Relaxed structures: TaNbC2

In TaNbC2, every Nb atom was replaced by Zr or Hf. Each began in the structure of TaNbC2, and the atoms and the lattice relaxed within its symmetry.

TaNbC2 (C2/m), relaxed in LDA (SIESTA):
{"group": "C2/m", "cell": {"a": 10.379, "b": 3.13, "c": 8.841, "beta": 115.19}, "sites": [["C", "4i", 0.0026, 0, 0.2528], ["C", "4i", 0.1663, 0.5, 0.5818], ["C", "4i", 0.167, 0.5, 0.085], ["Nb", "2a", 0, 0, 0], ["Nb", "4i", 0.1659, 0.5, 0.8347], ["Ta", "2c", 0, 0, 0.5], ["Ta", "4i", 0.1674, 0.5, 0.332]]}

TaZrC2 (C2/m), relaxed in r2SCAN (VASP):
{"group": "C2/m", "cell": {"a": 10.739, "b": 3.239, "c": 9.158, "beta": 115.08}, "sites": [["C", "4i", 0.0104, 0, 0.2619], ["C", "4i", 0.1645, 0.5, 0.5774], ["C", "4i", 0.1689, 0.5, 0.0916], ["Ta", "2c", 0, 0, 0.5], ["Ta", "4i", 0.1706, 0.5, 0.334], ["Zr", "2a", 0, 0, 0], ["Zr", "4i", 0.1624, 0.5, 0.8307]]}

TaZrC2 (C2/m), relaxed in PBEsol (VASP):
{"group": "C2/m", "cell": {"a": 10.662, "b": 3.217, "c": 9.095, "beta": 115.07}, "sites": [["C", "4i", 0.0101, 0, 0.2613], ["C", "4i", 0.1646, 0.5, 0.5777], ["C", "4i", 0.1689, 0.5, 0.0911], ["Ta", "2c", 0, 0, 0.5], ["Ta", "4i", 0.1707, 0.5, 0.3344], ["Zr", "2a", 0, 0, 0], ["Zr", "4i", 0.1623, 0.5, 0.8306]]}

TaZrC2 (C2/m), relaxed in LDA (SIESTA):
{"group": "C2/m", "cell": {"a": 10.603, "b": 3.198, "c": 9.042, "beta": 115.08}, "sites": [["C", "4i", 0.0104, 0.5, 0.7615], ["C", "4i", 0.1645, 0, 0.0775], ["C", "4i", 0.1689, 0, 0.5912], ["Ta", "2b", 0, 0.5, 0], ["Ta", "4i", 0.1709, 0, 0.835], ["Zr", "2d", 0, 0.5, 0.5], ["Zr", "4i", 0.1623, 0, 0.3303]]}

TaHfC2 (C2/m), relaxed in r2SCAN (VASP):
{"group": "C2/m", "cell": {"a": 10.664, "b": 3.213, "c": 9.082, "beta": 115.22}, "sites": [["C", "4i", 0.0067, 0.5, 0.7566], ["C", "4i", 0.165, 0, 0.0798], ["C", "4i", 0.1681, 0, 0.5878], ["Hf", "2d", 0, 0.5, 0.5], ["Hf", "4i", 0.1638, 0, 0.3307], ["Ta", "2b", 0, 0.5, 0], ["Ta", "4i", 0.1698, 0, 0.8358]]}

TaHfC2 (C2/m), relaxed in PBEsol (VASP):
{"group": "C2/m", "cell": {"a": 10.601, "b": 3.195, "c": 9.027, "beta": 115.2}, "sites": [["C", "4i", 0.0068, 0.5, 0.7569], ["C", "4i", 0.165, 0, 0.0796], ["C", "4i", 0.1681, 0, 0.588], ["Hf", "2d", 0, 0.5, 0.5], ["Hf", "4i", 0.1633, 0, 0.331], ["Ta", "2b", 0, 0.5, 0], ["Ta", "4i", 0.17, 0, 0.8351]]}

TaHfC2 (C2/m), relaxed in LDA (SIESTA):
{"group": "C2/m", "cell": {"a": 10.532, "b": 3.174, "c": 8.971, "beta": 115.18}, "sites": [["C", "4i", 0.0071, 0, 0.2575], ["C", "4i", 0.165, 0.5, 0.5793], ["C", "4i", 0.1682, 0.5, 0.0883], ["Hf", "2a", 0, 0, 0], ["Hf", "4i", 0.1633, 0.5, 0.8312], ["Ta", "2c", 0, 0, 0.5], ["Ta", "4i", 0.17, 0.5, 0.3348]]}

TaHfC2 (C2/m), held on the lattice of TaNbC2, relaxed in r2SCAN (VASP):
{"group": "C2/m", "cell": {"a": 10.493, "b": 3.167, "c": 8.938, "beta": 115.17}, "sites": [["C", "4i", 0.0066, 0, 0.2563], ["C", "4i", 0.165, 0.5, 0.5799], ["C", "4i", 0.1681, 0.5, 0.0876], ["Hf", "2a", 0, 0, 0], ["Hf", "4i", 0.1635, 0.5, 0.8312], ["Ta", "2c", 0, 0, 0.5], ["Ta", "4i", 0.17, 0.5, 0.3352]]}

TaHfC2 (C2/m), held on the lattice of TaNbC2, relaxed in PBEsol (VASP):
{"group": "C2/m", "cell": {"a": 10.427, "b": 3.147, "c": 8.88, "beta": 115.18}, "sites": [["C", "4i", 0.0067, 0, 0.2566], ["C", "4i", 0.165, 0.5, 0.5798], ["C", "4i", 0.1681, 0.5, 0.0878], ["Hf", "2a", 0, 0, 0], ["Hf", "4i", 0.1632, 0.5, 0.8314], ["Ta", "2c", 0, 0, 0.5], ["Ta", "4i", 0.1701, 0.5, 0.3347]]}

TaHfC2 (C2/m), held on the lattice of TaNbC2, relaxed in LDA (SIESTA):
{"group": "C2/m", "cell": {"a": 10.379, "b": 3.13, "c": 8.842, "beta": 115.19}, "sites": [["C", "4i", 0.0069, 0.5, 0.7571], ["C", "4i", 0.165, 0, 0.0795], ["C", "4i", 0.1682, 0, 0.5881], ["Hf", "2d", 0, 0.5, 0.5], ["Hf", "4i", 0.1632, 0, 0.3315], ["Ta", "2b", 0, 0.5, 0], ["Ta", "4i", 0.17, 0, 0.8345]]}
